Relaxed structures: Li2PtO3

Hydrostatic pressure was applied to Li2PtO3. The atoms and the lattice relaxed at each pressure.

Li2PtO3 (C2/m), relaxed in r2SCAN+D3(BJ):
{"group": "C2/m", "cell": {"a": 5.169, "b": 8.943, "c": 5.027, "beta": 110.05}, "sites": [["Li", "2a", 0, 0, 0], ["Li", "2d", 0, 0.5, 0.5], ["Li", "4g", 0, 0.3381, 0], ["O", "4i", 0.2336, 0, 0.7376], ["O", "8j", 0.249, 0.1729, 0.2648], ["Pt", "4h", 0, 0.1667, 0.5]]}

Li2PtO3 (C2/m), at 5 GPa, relaxed in r2SCAN:
{"group": "C2/m", "cell": {"a": 5.141, "b": 8.894, "c": 4.98, "beta": 110.12}, "sites": [["Li", "2a", 0, 0, 0], ["Li", "2d", 0, 0.5, 0.5], ["Li", "4g", 0, 0.3389, 0], ["O", "4i", 0.2356, 0, 0.7397], ["O", "8j", 0.2489, 0.1723, 0.2625], ["Pt", "4h", 0, 0.1668, 0.5]]}

Li2PtO3 (C2/m), at 5 GPa, relaxed in PBEsol:
{"group": "C2/m", "cell": {"a": 5.143, "b": 8.894, "c": 4.961, "beta": 110.2}, "sites": [["Li", "2a", 0, 0, 0], ["Li", "2d", 0, 0.5, 0.5], ["Li", "4g", 0, 0.3383, 0], ["O", "4i", 0.2352, 0, 0.7392], ["O", "8j", 0.2489, 0.1725, 0.263], ["Pt", "4h", 0, 0.1667, 0.5]]}

Li2PtO3 (C2/m), at 5 GPa, relaxed in r2SCAN+D3(BJ):
{"group": "C2/m", "cell": {"a": 5.119, "b": 8.854, "c": 4.942, "beta": 110.17}, "sites": [["Li", "2a", 0, 0, 0], ["Li", "2d", 0, 0.5, 0.5], ["Li", "4g", 0, 0.3394, 0], ["O", "4i", 0.2372, 0, 0.7413], ["O", "8j", 0.2488, 0.1718, 0.2607], ["Pt", "4h", 0, 0.1668, 0.5]]}

Li2PtO3 (C2/m), at 10 GPa, relaxed in r2SCAN:
{"group": "C2/m", "cell": {"a": 5.096, "b": 8.815, "c": 4.904, "beta": 110.21}, "sites": [["Li", "2a", 0, 0, 0], ["Li", "2d", 0, 0.5, 0.5], ["Li", "4g", 0, 0.3398, 0], ["O", "4i", 0.2387, 0, 0.7428], ["O", "8j", 0.2488, 0.1713, 0.2589], ["Pt", "4h", 0, 0.1668, 0.5]]}

Li2PtO3 (C2/m), at 10 GPa, relaxed in PBEsol:
{"group": "C2/m", "cell": {"a": 5.097, "b": 8.814, "c": 4.883, "beta": 110.31}, "sites": [["Li", "2a", 0, 0, 0], ["Li", "2d", 0, 0.5, 0.5], ["Li", "4g", 0, 0.3394, 0], ["O", "4i", 0.2385, 0, 0.7426], ["O", "8j", 0.2487, 0.1714, 0.2592], ["Pt", "4h", 0, 0.1668, 0.5]]}

Li2PtO3 (C2/m), at 10 GPa, relaxed in r2SCAN+D3(BJ):
{"group": "C2/m", "cell": {"a": 5.075, "b": 8.779, "c": 4.87, "beta": 110.25}, "sites": [["Li", "2a", 0, 0, 0], ["Li", "2d", 0, 0.5, 0.5], ["Li", "4g", 0, 0.3401, 0], ["O", "4i", 0.24, 0, 0.7442], ["O", "8j", 0.2487, 0.1709, 0.2573], ["Pt", "4h", 0, 0.1668, 0.5]]}

Li2PtO3 (C2/m), at 15 GPa, relaxed in r2SCAN:
{"group": "C2/m", "cell": {"a": 5.057, "b": 8.747, "c": 4.84, "beta": 110.29}, "sites": [["Li", "2a", 0, 0, 0], ["Li", "2d", 0, 0.5, 0.5], ["Li", "4g", 0, 0.3404, 0], ["O", "4i", 0.2413, 0, 0.7453], ["O", "8j", 0.2487, 0.1705, 0.2558], ["Pt", "4h", 0, 0.1668, 0.5]]}

Li2PtO3 (C2/m), at 15 GPa, relaxed in PBEsol:
{"group": "C2/m", "cell": {"a": 5.057, "b": 8.745, "c": 4.816, "beta": 110.4}, "sites": [["Li", "2a", 0, 0, 0], ["Li", "2d", 0, 0.5, 0.5], ["Li", "4g", 0, 0.34, 0], ["O", "4i", 0.2412, 0, 0.7454], ["O", "8j", 0.2486, 0.1706, 0.2559], ["Pt", "4h", 0, 0.1668, 0.5]]}

Li2PtO3 (C2/m), at 15 GPa, relaxed in r2SCAN+D3(BJ):
{"group": "C2/m", "cell": {"a": 5.037, "b": 8.714, "c": 4.809, "beta": 110.33}, "sites": [["Li", "2a", 0, 0, 0], ["Li", "2d", 0, 0.5, 0.5], ["Li", "4g", 0, 0.3406, 0], ["O", "4i", 0.2426, 0, 0.7466], ["O", "8j", 0.2486, 0.17, 0.2543], ["Pt", "4h", 0, 0.1668, 0.5]]}
